Relaxed structures: In2O3

In In2O3, one In atom in 12 was replaced by Li, As or Pd. All runs used one cell of 30 atoms, in which the atoms and the lattice relaxed.

Li substituting for In in In2O3 (R-3c), 1 in 12, spin-polarized, relaxed in r2SCAN:
30
Lattice="2.7433 4.7515 0 2.7433 -4.7515 0 0 0 -14.5953" pbc="T T T"
In 2.743 -1.584 -14.262
O 1.936 0.172 -13.371
O 4.37 1.59 -13.371
O 1.924 2.989 -13.371
In 0 0 -12.516
In 2.743 1.584 -11.826
O 3.862 0.004 -10.94
O 0.816 1.405 -10.94
O 3.552 3.342 -10.94
In 2.743 -1.584 -10.085
In 0 0 -9.381
O 1.926 -2.984 -8.52
O 4.364 -1.591 -8.52
O 1.939 -0.176 -8.52
In 2.743 1.584 -7.646
In 2.743 -1.584 -6.93
O 3.53 0.196 -6.085
O 1.148 1.596 -6.085
O 3.552 2.959 -6.085
Li 0 0 -5.193
In 2.743 1.584 -4.527
O 1.661 0.002 -3.628
O 4.654 1.438 -3.628
O 1.914 3.312 -3.628
In 2.743 -1.584 -2.764
In 0 0 -2.186
O 3.549 -3.011 -1.208
O 1.105 -1.568 -1.208
O 3.576 -0.172 -1.208
In 2.743 1.584 -0.357

Li substituting for In in In2O3 (R-3c), 1 in 12, spin-polarized, relaxed in PBEsol:
30
Lattice="2.7442 4.7531 0 2.7442 -4.7531 0 0 0 -14.554" pbc="T T T"
In 2.744 -1.584 -14.21
O 1.937 0.178 -13.337
O 4.365 1.589 -13.337
O 1.93 2.986 -13.337
In 0 0 -12.482
In 2.744 1.584 -11.78
O 3.867 0.001 -10.911
O 0.811 1.404 -10.911
O 3.554 3.349 -10.911
In 2.744 -1.584 -10.046
In 0 0 -9.34
O 1.93 -2.983 -8.492
O 4.363 -1.59 -8.492
O 1.94 -0.18 -8.492
In 2.744 1.584 -7.61
In 2.744 -1.584 -6.879
O 3.552 0.193 -6.067
O 1.135 1.58 -6.067
O 3.545 2.98 -6.067
Li 0 0 -5.203
In 2.744 1.584 -4.533
O 1.659 0.004 -3.624
O 4.656 1.435 -3.624
O 1.918 3.315 -3.624
In 2.744 -1.584 -2.767
In 0 0 -2.187
O 3.542 -3.011 -1.205
O 1.11 -1.562 -1.205
O 3.581 -0.18 -1.205
In 2.744 1.584 -0.366

Li substituting for In in In2O3 (R-3c), 1 in 12, spin-polarized, relaxed in HSE06:
30
Lattice="2.7386 4.7433 0 2.7386 -4.7433 0 0 0 -14.6947" pbc="T T T"
In 2.739 -1.581 -14.389
O 1.934 0.163 -13.455
O 4.368 1.594 -13.455
O 1.913 2.986 -13.455
In 0 0 -12.634
In 2.739 1.581 -11.952
O 3.849 0.014 -11.019
O 0.827 1.403 -11.019
O 3.54 3.326 -11.019
In 2.739 -1.581 -10.205
In 0 0 -9.507
O 1.946 -2.988 -8.592
O 4.353 -1.564 -8.592
O 1.917 -0.192 -8.592
In 2.739 1.581 -7.823
In 2.739 -1.581 -7.055
O 3.477 0.246 -6.164
O 1.214 1.609 -6.164
O 3.526 2.888 -6.164
Li 0 0 -4.866
In 2.739 1.581 -4.404
O 1.93 -3.309 -3.654
O 4.639 -1.417 -3.654
O 1.646 -0.017 -3.654
In 2.739 -1.581 -2.784
In 0 0 -2.18
O 3.544 -3.008 -1.199
O 1.1 -1.565 -1.199
O 3.572 -0.17 -1.199
In 2.739 1.581 -0.371

As substituting for In in In2O3 (R-3c), 1 in 12, relaxed in r2SCAN:
30
Lattice="2.7524 4.7673 0 2.7524 -4.7673 0 0 0 -14.5645" pbc="T T T"
In 2.752 -1.589 -14.219
O 1.936 0.175 -13.352
O 4.385 1.589 -13.352
O 1.936 3.003 -13.352
In 0 0 -12.48
In 2.752 1.589 -11.793
O 3.873 0.001 -10.921
O 0.817 1.413 -10.921
O 3.567 3.353 -10.921
In 2.752 -1.589 -10.056
In 0 0 -9.359
O 1.937 -3 -8.494
O 4.382 -1.59 -8.494
O 1.939 -0.177 -8.494
In 2.752 1.589 -7.637
In 2.752 -1.589 -6.933
O 3.593 0.176 -6.064
O 1.108 1.568 -6.064
O 3.556 3.024 -6.064
As 0 0 -5.18
In 2.752 1.589 -4.52
O 1.632 0.001 -3.646
O 4.687 1.413 -3.646
O 1.938 3.353 -3.646
In 2.752 -1.589 -2.768
In 0 0 -2.09
O 3.569 -3.004 -1.218
O 1.119 -1.589 -1.218
O 3.57 -0.174 -1.218
In 2.752 1.589 -0.346

As substituting for In in In2O3 (R-3c), 1 in 12, relaxed in PBEsol:
30
Lattice="2.7546 4.7711 0 2.7546 -4.7711 0 0 0 -14.5326" pbc="T T T"
In 2.755 -1.59 -14.183
O 1.938 0.179 -13.326
O 4.385 1.589 -13.326
O 1.941 3.003 -13.326
In 0 0 -12.455
In 2.755 1.59 -11.759
O 3.88 0.001 -10.898
O 0.816 1.411 -10.898
O 3.569 3.359 -10.898
In 2.755 -1.59 -10.037
In 0 0 -9.328
O 1.939 -2.998 -8.475
O 4.382 -1.592 -8.475
O 1.943 -0.18 -8.475
In 2.755 1.59 -7.62
In 2.755 -1.59 -6.907
O 3.597 0.177 -6.044
O 1.11 1.568 -6.044
O 3.557 3.026 -6.044
As 0 0 -5.15
In 2.755 1.59 -4.513
O 1.946 -3.37 -3.649
O 1.617 0 -3.649
O 1.946 3.371 -3.649
In 2.755 -1.59 -2.776
In 0 0 -2.066
O 3.573 -2.999 -1.223
O 1.126 -1.594 -1.223
O 3.566 -0.178 -1.223
In 2.755 1.59 -0.349

As substituting for In in In2O3 (R-3c), 1 in 12, relaxed in HSE06:
30
Lattice="2.7439 4.7525 0 2.7439 -4.7525 0 0 0 -14.5692" pbc="T T T"
In 2.744 -1.584 -14.227
O 1.928 0.172 -13.356
O 4.375 1.584 -13.356
O 1.929 2.996 -13.356
In 0 0 -12.48
In 2.744 1.584 -11.799
O 3.858 0.001 -10.926
O 0.816 1.411 -10.926
O 3.558 3.34 -10.926
In 2.744 -1.584 -10.055
In 0 0 -9.364
O 1.929 -2.993 -8.498
O 4.371 -1.586 -8.498
O 1.932 -0.174 -8.498
In 2.744 1.584 -7.635
In 2.744 -1.584 -6.937
O 3.589 0.172 -6.067
O 1.099 1.558 -6.067
O 3.544 3.022 -6.067
As 0 0 -5.173
In 2.744 1.584 -4.526
O 1.929 -3.341 -3.65
O 1.629 0 -3.65
O 1.929 3.342 -3.65
In 2.744 -1.584 -2.766
In 0 0 -2.093
O 3.559 -2.998 -1.218
O 1.112 -1.583 -1.218
O 3.56 -0.172 -1.218
In 2.744 1.584 -0.342

Pd substituting for In in In2O3 (R-3c), 1 in 12, spin-polarized, relaxed in r2SCAN:
30
Lattice="2.7474 4.7587 0 2.7474 -4.7587 0 0 0 -14.5251" pbc="T T T"
In 2.747 -1.586 -14.184
O 1.928 0.175 -13.327
O 4.379 1.582 -13.327
O 1.935 3.001 -13.327
In 0 0 -12.429
In 2.747 1.586 -11.752
O 3.867 0.002 -10.888
O 0.816 1.409 -10.888
O 3.56 3.348 -10.888
In 2.747 -1.586 -10.014
In 0 0 -9.299
O 1.93 -2.986 -8.466
O 4.368 -1.594 -8.466
O 1.944 -0.179 -8.466
In 2.747 1.586 -7.615
In 2.747 -1.586 -6.875
O 3.63 0.183 -6.049
O 1.091 1.524 -6.049
O 3.522 3.052 -6.049
Pd 0 0 -5.056
In 2.747 1.586 -4.562
O 1.623 0.002 -3.659
O 4.681 1.405 -3.659
O 1.938 3.352 -3.659
In 2.747 -1.586 -2.786
In 0 0 -2.078
O 3.569 -2.991 -1.239
O 1.12 -1.596 -1.239
O 3.553 -0.172 -1.239
In 2.747 1.586 -0.344

Pd substituting for In in In2O3 (R-3c), 1 in 12, spin-polarized, relaxed in PBEsol:
30
Lattice="2.7493 4.762 0 2.7493 -4.762 0 0 0 -14.4906" pbc="T T T"
In 2.749 -1.587 -14.148
O 1.931 0.179 -13.298
O 4.378 1.582 -13.298
O 1.939 3.001 -13.298
In 0 0 -12.403
In 2.749 1.587 -11.717
O 3.874 0.003 -10.858
O 0.815 1.406 -10.858
O 3.56 3.353 -10.858
In 2.749 -1.587 -9.993
In 0 0 -9.266
O 1.935 -2.983 -8.439
O 4.365 -1.595 -8.439
O 1.948 -0.184 -8.439
In 2.749 1.587 -7.601
In 2.749 -1.587 -6.844
O 3.651 0.185 -6.027
O 1.084 1.508 -6.027
O 3.513 3.07 -6.027
Pd 0 0 -5.039
In 2.749 1.587 -4.55
O 1.611 0.001 -3.663
O 4.692 1.395 -3.663
O 1.944 3.366 -3.663
In 2.749 -1.587 -2.796
In 0 0 -2.063
O 3.572 -2.986 -1.245
O 1.126 -1.6 -1.245
O 3.55 -0.175 -1.245
In 2.749 1.587 -0.349
